Relaxed structures: LaCo2Ge2

Films of LaCo2Ge2 with (101) faces were cut to different thicknesses. Each has the bulk's composition, and bare surfaces. Indices refer to the conventional cell of the ordered crystal (I4/mmm). The in-plane lattice was held at the bulk's, and all atoms relaxed.

The (101) surface of LaCo2Ge2 (I4/mmm), 3.8 Å film, relaxed in PBE (GPAW):
5
Lattice="5.966 -0.0001 0 -1.3869 3.8244 0 0 0 15.7663" pbc="T T F"
Ge 4.58 1.661 6.364
Co 3.675 3.497 7.235
La 1.387 0.503 7.883
Co 3.677 1.334 8.531
Ge 2.773 3.169 9.402

The (101) surface of LaCo2Ge2 (I4/mmm), 11.4 Å film, relaxed in PBE (GPAW):
15
Lattice="5.966 -0.0001 0 -1.3869 3.8244 0 0 0 23.3486" pbc="T T F"
Ge 4.4 1.596 6.42
Co 3.294 3.358 7.21
La 1.38 0.501 7.71
Co 4.328 1.57 8.87
Ge 2.598 3.106 9.37
Ge 0.141 2.215 10.246
Co 4.384 3.754 10.755
La 2.774 1.006 11.674
Co -0.224 2.082 12.593
Ge 4.019 3.621 13.102
Ge 1.563 2.73 13.979
Co 1.219 0.442 14.479
La 4.167 1.511 15.638
Co 0.867 2.478 16.138
Ge 1.148 0.416 16.929
